Relaxed structures: EuCdZnP2

Biaxial strain was applied to EuCdZnP2 in the (11-20) plane. Positive strain is tensile. The atoms and the rest of the lattice relaxed, so that the only stress is the imposed one.

EuCdZnP2 (P3m1), -3% biaxial strain in the (11-20) plane, spin-polarized, relaxed in PBEsol (VASP):
{"group": "Cm", "cell": {"a": 6.986, "b": 4.254, "c": 6.646, "beta": 90.0}, "sites": [["Cd", "2a", 0.1583, 0.5, 0.6362], ["Eu", "2a", 0.3337, 0, 0.0037], ["P", "2a", 0.1703, 0.5, 0.2493], ["P", "2a", 0.4993, 0.5, 0.7536], ["Zn", "2a", 0.0051, 0, 0.3571]]}

EuCdZnP2 (P3m1), -1.5% biaxial strain in the (11-20) plane, spin-polarized, relaxed in PBEsol (VASP):
{"group": "Cm", "cell": {"a": 7.094, "b": 4.203, "c": 6.749, "beta": 90.0}, "sites": [["Cd", "2a", 0.1627, 0.5, 0.6353], ["Eu", "2a", 0.3336, 0, 0.0031], ["P", "2a", 0.1683, 0.5, 0.2516], ["P", "2a", 0.4997, 0.5, 0.7539], ["Zn", "2a", 0.0023, 0, 0.3562]]}

EuCdZnP2 (P3m1), +1.5% biaxial strain in the (11-20) plane, spin-polarized, relaxed in PBEsol (VASP):
{"group": "Cm", "cell": {"a": 7.311, "b": 4.117, "c": 6.955, "beta": 90.0}, "sites": [["Cd", "2a", 0.33, 0, 0.3667], ["Eu", "2a", 0.167, 0.5, 0.9982], ["P", "2a", 0, 0, 0.2462], ["P", "2a", 0.3346, 0, 0.7438], ["Zn", "2a", 0.0017, 0, 0.6451]]}

EuCdZnP2 (P3m1), +3% biaxial strain in the (11-20) plane, spin-polarized, relaxed in PBEsol (VASP):
{"group": "Cm", "cell": {"a": 7.419, "b": 4.081, "c": 7.057, "beta": 90.0}, "sites": [["Cd", "2a", 0.3274, 0, 0.3675], ["Eu", "2a", 0.1676, 0.5, 0.9989], ["P", "2a", 0.0003, 0, 0.2461], ["P", "2a", 0.3355, 0, 0.7414], ["Zn", "2a", 0.0026, 0, 0.6461]]}

EuCdZnP2 (P3m1), +3% biaxial strain in the (11-20) plane, other dimensions held, spin-polarized, relaxed in PBEsol (VASP):
{"group": "Cm", "cell": {"a": 7.419, "b": 4.158, "c": 7.057, "beta": 90.0}, "sites": [["Cd", "2a", 0.33, 0, 0.3663], ["Eu", "2a", 0.1671, 0.5, 0.9987], ["P", "2a", 0.0005, 0, 0.248], ["P", "2a", 0.3345, 0, 0.7415], ["Zn", "2a", 0.0012, 0, 0.6454]]}
